Relaxed structures: ScInGa2O6

In ScInGa2O6, one In atom in 4 was replaced by Si or Cd. All runs used one cell of 40 atoms, in which the atoms and the lattice relaxed.

Si substituting for In in ScInGa2O6 (R3), 1 in 4, relaxed in PBE (VASP):
{"group": "R3", "cell": {"a": 10.48, "c": 14.045}, "sites": [["Ga", "3a", 0, 0, 0.1411], ["Ga", "3a", 0, 0, 0.6432], ["Ga", "9b", 0.0108, 0.5041, 0.1416], ["Ga", "9b", 0.1681, 0.3381, 0.9789], ["In", "9b", 0.0015, 0.5017, 0.3597], ["O", "9b", 0.0163, 0.6741, 0.5793], ["O", "9b", 0.0211, 0.1764, 0.5809], ["O", "9b", 0.0269, 0.3444, 0.0848], ["O", "9b", 0.0286, 0.8451, 0.0849], ["O", "9b", 0.1403, 0.0027, 0.2593], ["O", "9b", 0.1512, 0.4802, 0.5819], ["O", "9b", 0.1588, 0.15, 0.4089], ["O", "9b", 0.1616, 0.1388, 0.7488], ["Sc", "3a", 0, 0, 0.8582], ["Sc", "9b", 0.0014, 0.4984, 0.8608], ["Si", "3a", 0, 0, 0.3473]]}

Cd substituting for In in ScInGa2O6 (R3), 1 in 4, spin-polarized, relaxed in PBE (VASP):
{"group": "R3", "cell": {"a": 10.58, "c": 14.009}, "sites": [["Cd", "3a", 0, 0, 0.3662], ["Ga", "3a", 0, 0, 0.1491], ["Ga", "3a", 0, 0, 0.6435], ["Ga", "9b", 0.1668, 0.8326, 0.977], ["Ga", "9b", 0.1672, 0.8325, 0.479], ["In", "9b", 0.167, 0.3341, 0.6952], ["O", "9b", 0.0214, 0.1751, 0.5802], ["O", "9b", 0.0217, 0.6756, 0.5813], ["O", "9b", 0.0278, 0.851, 0.0829], ["O", "9b", 0.028, 0.351, 0.0822], ["O", "9b", 0.1423, 0.6789, 0.0827], ["O", "9b", 0.1541, 0.1389, 0.7496], ["O", "9b", 0.1542, 0.479, 0.5809], ["O", "9b", 0.1617, 0.0145, 0.244], ["Sc", "3a", 0, 0, 0.8593], ["Sc", "9b", 0.1665, 0.8324, 0.1922]]}
